Relaxed structures: Ti2AgAl5

In Ti2AgAl5, one Al atom in 20 (next to 8 Al and 4 Ti) was replaced by Fe, Ge or Hg. All runs used one cell of 32 atoms, in which the atoms and the lattice relaxed.

Ti2AgAl5 (P4/mmm), relaxed in r2SCAN:
{"group": "P4/mmm", "cell": {"a": 4.02, "c": 7.805}, "sites": [["Ag", "1b", 0, 0, 0.5], ["Al", "1a", 0, 0, 0], ["Al", "4i", 0, 0.5, 0.2551], ["Ti", "1c", 0.5, 0.5, 0], ["Ti", "1d", 0.5, 0.5, 0.5]]}

Ti2AgAl5 (P4/mmm), relaxed in PBEsol:
{"group": "P4/mmm", "cell": {"a": 4.009, "c": 7.768}, "sites": [["Ag", "1b", 0, 0, 0.5], ["Al", "1a", 0, 0, 0], ["Al", "4i", 0, 0.5, 0.2559], ["Ti", "1c", 0.5, 0.5, 0], ["Ti", "1d", 0.5, 0.5, 0.5]]}

Ti2AgAl5 (P4/mmm), relaxed in HSE06:
{"group": "P4/mmm", "cell": {"a": 4.022, "c": 7.811}, "sites": [["Ag", "1b", 0, 0, 0.5], ["Al", "1a", 0, 0, 0], ["Al", "4i", 0, 0.5, 0.2559], ["Ti", "1c", 0.5, 0.5, 0], ["Ti", "1d", 0.5, 0.5, 0.5]]}

Ti2AgAl5 (P4/mmm), relaxed in HSE03:
{"group": "P4/mmm", "cell": {"a": 4.025, "c": 7.816}, "sites": [["Ag", "1b", 0, 0, 0.5], ["Al", "1a", 0, 0, 0], ["Al", "4i", 0, 0.5, 0.2556], ["Ti", "1c", 0.5, 0.5, 0], ["Ti", "1d", 0.5, 0.5, 0.5]]}

Fe substituting for Al (next to 8 Al and 4 Ti) in Ti2AgAl5 (P4/mmm), 1 in 20, spin-polarized, relaxed in r2SCAN:
{"group": "I4/mmm", "cell": {"a": 8.014, "c": 15.582}, "sites": [["Ag", "4d", 0, 0.5, 0.25], ["Ag", "4e", 0, 0, 0.2511], ["Al", "2b", 0, 0, 0.5], ["Al", "4c", 0, 0.5, 0], ["Al", "16n", 0, 0.2425, 0.1239], ["Al", "16n", 0, 0.252, 0.3723], ["Fe", "2a", 0, 0, 0], ["Ti", "8f", 0.25, 0.25, 0.25], ["Ti", "8h", 0.2481, 0.2481, 0.5]]}

Fe substituting for Al (next to 8 Al and 4 Ti) in Ti2AgAl5 (P4/mmm), 1 in 20, spin-polarized, relaxed in PBEsol:
{"group": "I4/mmm", "cell": {"a": 7.987, "c": 15.461}, "sites": [["Ag", "4d", 0, 0.5, 0.25], ["Ag", "4e", 0, 0, 0.2506], ["Al", "2b", 0, 0, 0.5], ["Al", "4c", 0, 0.5, 0], ["Al", "16n", 0, 0.2402, 0.1227], ["Al", "16n", 0, 0.2527, 0.3718], ["Fe", "2a", 0, 0, 0], ["Ti", "8f", 0.25, 0.25, 0.25], ["Ti", "8h", 0.2474, 0.2474, 0.5]]}

Fe substituting for Al (next to 8 Al and 4 Ti) in Ti2AgAl5 (P4/mmm), 1 in 20, spin-polarized, relaxed in HSE06:
{"group": "I4/mmm", "cell": {"a": 8.027, "c": 15.604}, "sites": [["Ag", "4d", 0, 0.5, 0.25], ["Ag", "4e", 0, 0, 0.2513], ["Al", "2b", 0, 0, 0.5], ["Al", "4c", 0, 0.5, 0], ["Al", "16n", 0, 0.2443, 0.1249], ["Al", "16n", 0, 0.2516, 0.3719], ["Fe", "2a", 0, 0, 0], ["Ti", "8f", 0.25, 0.25, 0.25], ["Ti", "8h", 0.2478, 0.2478, 0.5]]}

Fe substituting for Al (next to 8 Al and 4 Ti) in Ti2AgAl5 (P4/mmm), 1 in 20, spin-polarized, relaxed in HSE03:
{"group": "I4/mmm", "cell": {"a": 8.033, "c": 15.616}, "sites": [["Ag", "4d", 0, 0.5, 0.25], ["Ag", "4e", 0, 0, 0.2513], ["Al", "2b", 0, 0, 0.5], ["Al", "4c", 0, 0.5, 0], ["Al", "16n", 0, 0.2443, 0.1248], ["Al", "16n", 0, 0.2517, 0.372], ["Fe", "2a", 0, 0, 0], ["Ti", "8f", 0.25, 0.25, 0.25], ["Ti", "8h", 0.2479, 0.2479, 0.5]]}

Ge substituting for Al (next to 8 Al and 4 Ti) in Ti2AgAl5 (P4/mmm), 1 in 20, relaxed in r2SCAN:
{"group": "I4/mmm", "cell": {"a": 8.035, "c": 15.612}, "sites": [["Ag", "4d", 0, 0.5, 0.25], ["Ag", "4e", 0, 0, 0.2498], ["Al", "2b", 0, 0, 0.5], ["Al", "4c", 0, 0.5, 0], ["Al", "16n", 0, 0.2492, 0.373], ["Al", "16n", 0, 0.2517, 0.1289], ["Ge", "2a", 0, 0, 0], ["Ti", "8f", 0.25, 0.25, 0.25], ["Ti", "8h", 0.2473, 0.2473, 0]]}

Ge substituting for Al (next to 8 Al and 4 Ti) in Ti2AgAl5 (P4/mmm), 1 in 20, relaxed in PBEsol:
{"group": "I4/mmm", "cell": {"a": 8.013, "c": 15.535}, "sites": [["Ag", "4d", 0, 0.5, 0.25], ["Ag", "4e", 0, 0, 0.2498], ["Al", "2b", 0, 0, 0.5], ["Al", "4c", 0, 0.5, 0], ["Al", "16n", 0, 0.2492, 0.3726], ["Al", "16n", 0, 0.2513, 0.1292], ["Ge", "2a", 0, 0, 0], ["Ti", "8f", 0.25, 0.25, 0.25], ["Ti", "8h", 0.2471, 0.2471, 0]]}

Ge substituting for Al (next to 8 Al and 4 Ti) in Ti2AgAl5 (P4/mmm), 1 in 20, relaxed in HSE06:
{"group": "I4/mmm", "cell": {"a": 8.038, "c": 15.622}, "sites": [["Ag", "4d", 0, 0.5, 0.25], ["Ag", "4e", 0, 0, 0.25], ["Al", "2b", 0, 0, 0.5], ["Al", "4c", 0, 0.5, 0], ["Al", "16n", 0, 0.2493, 0.3725], ["Al", "16n", 0, 0.2514, 0.1293], ["Ge", "2a", 0, 0, 0], ["Ti", "8f", 0.25, 0.25, 0.25], ["Ti", "8h", 0.2476, 0.2476, 0]]}

Ge substituting for Al (next to 8 Al and 4 Ti) in Ti2AgAl5 (P4/mmm), 1 in 20, relaxed in HSE03:
{"group": "I4/mmm", "cell": {"a": 8.046, "c": 15.634}, "sites": [["Ag", "4d", 0, 0.5, 0.25], ["Ag", "4e", 0, 0, 0.2499], ["Al", "2b", 0, 0, 0.5], ["Al", "4c", 0, 0.5, 0], ["Al", "16n", 0, 0.2492, 0.3727], ["Al", "16n", 0, 0.2514, 0.1292], ["Ge", "2a", 0, 0, 0], ["Ti", "8f", 0.25, 0.25, 0.25], ["Ti", "8h", 0.2475, 0.2475, 0]]}

Hg substituting for Al (next to 8 Al and 4 Ti) in Ti2AgAl5 (P4/mmm), 1 in 20, relaxed in r2SCAN:
{"group": "I4/mmm", "cell": {"a": 8.073, "c": 15.61}, "sites": [["Ag", "4d", 0, 0.5, 0.25], ["Ag", "4e", 0, 0, 0.2492], ["Al", "2b", 0, 0, 0.5], ["Al", "4c", 0, 0.5, 0], ["Al", "16n", 0, 0.2497, 0.3719], ["Al", "16n", 0, 0.2527, 0.1278], ["Hg", "2a", 0, 0, 0], ["Ti", "8f", 0.25, 0.25, 0.25], ["Ti", "8h", 0.2435, 0.2435, 0.5]]}

Hg substituting for Al (next to 8 Al and 4 Ti) in Ti2AgAl5 (P4/mmm), 1 in 20, relaxed in PBEsol:
{"group": "I4/mmm", "cell": {"a": 8.046, "c": 15.536}, "sites": [["Ag", "4d", 0, 0.5, 0.25], ["Ag", "4e", 0, 0, 0.249], ["Al", "2b", 0, 0, 0.5], ["Al", "4c", 0, 0.5, 0], ["Al", "16n", 0, 0.2496, 0.3714], ["Al", "16n", 0, 0.2522, 0.128], ["Hg", "2a", 0, 0, 0], ["Ti", "8f", 0.25, 0.25, 0.25], ["Ti", "8h", 0.2431, 0.2431, 0.5]]}

Hg substituting for Al (next to 8 Al and 4 Ti) in Ti2AgAl5 (P4/mmm), 1 in 20, relaxed in HSE06:
{"group": "I4/mmm", "cell": {"a": 8.075, "c": 15.625}, "sites": [["Ag", "4d", 0, 0.5, 0.25], ["Ag", "4e", 0, 0, 0.2496], ["Al", "2b", 0, 0, 0.5], ["Al", "4c", 0, 0.5, 0], ["Al", "16n", 0, 0.2497, 0.3717], ["Al", "16n", 0, 0.2525, 0.1283], ["Hg", "2a", 0, 0, 0], ["Ti", "8f", 0.25, 0.25, 0.25], ["Ti", "8h", 0.2438, 0.2438, 0.5]]}

Hg substituting for Al (next to 8 Al and 4 Ti) in Ti2AgAl5 (P4/mmm), 1 in 20, relaxed in HSE03:
{"group": "I4/mmm", "cell": {"a": 8.082, "c": 15.636}, "sites": [["Ag", "4d", 0, 0.5, 0.25], ["Ag", "4e", 0, 0, 0.2495], ["Al", "2b", 0, 0, 0.5], ["Al", "4c", 0, 0.5, 0], ["Al", "16n", 0, 0.2496, 0.3718], ["Al", "16n", 0, 0.2526, 0.1281], ["Hg", "2a", 0, 0, 0], ["Ti", "8f", 0.25, 0.25, 0.25], ["Ti", "8h", 0.2437, 0.2437, 0.5]]}
